Zr2VCN2 (P-3m1)

The starting structure is that of ZrN (Fm-3m), with 1/3 of the N replaced by C and 1/3 of the Zr replaced by V in one ordered arrangement.

Method
Structure relaxed by r2SCAN in our DFT code. Relaxed separately: PBEsol (our DFT code).

Computing times, on virtual CPUs of a shared Intel Xeon (Granite Rapids) server
Method | k-points | One run
r2SCAN (our DFT code) | 13×13×5 | 45 s on 1 CPU
r2SCAN (VASP) | 13×13×5 | not given
PBEsol (our DFT code) | 13×13×5 | 46 s on 1 CPU
LAK (VASP) | 13×13×5 | not given
One run is the wall time to compute the 6-atom cell from scratch, at fixed geometry with those k-points, plus any analysis of its bands, orbitals and charges, which differs between methods.

The properties listed below are for a state without spin. A further run found that under PBEsol a magnetic state lies lower, so the missing moment comes from the set-up and isn't that functional's prediction. The formation energy's elemental references include diamond-cubic C. The plasma energy is the unscreened one, from the bands' slopes on the Fermi surface, which was sampled on a fine grid of its own, and not on the k-mesh. It is not the plasmon's energy, which is shifted by transitions between bands. Among metals that have been measured, Drude fits to optical data mostly come within 10% of such values for simple and noble metals. They are up to about 40% lower for transition metals and their compounds, and lower still for strongly correlated ones. The mean over directions is a root mean square. The product ρλ of resistivity and mean free path follows from the Fermi surface alone, which was sampled on a fine grid of its own, and not on the k-mesh. It assumes one mean free path λ for all electrons, and gives neither ρ nor λ by itself. The smaller it is, the less resistivity a thin film's or wire's surfaces add. As a guide to real films it is rough: among metals that have been measured, fits to resistivity against thickness match it for some, and are larger for most, at times tenfold. The mean over directions is a harmonic one, and can be far from the value in any one direction: here the values in the basal plane and along c differ by a factor of up to 1.7.

Structure
The crystal is trigonal (P-3m1). Its primitive cell in extended XYZ format, in Å:
6
Lattice="3.1915 0 0 -1.5958 2.764 0 0 0 7.631" pbc="T T T"
C 0 0 3.815
N 0 1.843 6.514
N 1.596 0.921 1.117
V 0 0 0
Zr 1.596 0.921 5.187
Zr 0 1.843 2.444

Properties
Property | Method and value
Formation energy (eV/atom) | r2SCAN gives −1.322, PBEsol gives −1.277
Volume per atom (Å³) | r2SCAN gives 11.22, PBEsol gives 10.95
Drude plasma energy (mean over directions), in eV | r2SCAN gives 4.09, PBEsol gives 4.15
Resistivity times mean free path, ρλ (mean over directions), in 10⁻¹⁶ Ω m² | r2SCAN gives 14.0, PBEsol gives 13.8

It has no band gap in r2SCAN, and the states at the Fermi level are mainly V d.

Stability
At 0 K, the machine-learned potential SevenNet-0 finds it unstable, with imaginary vibration in a supercell of 24 atoms (down to 97i cm⁻¹).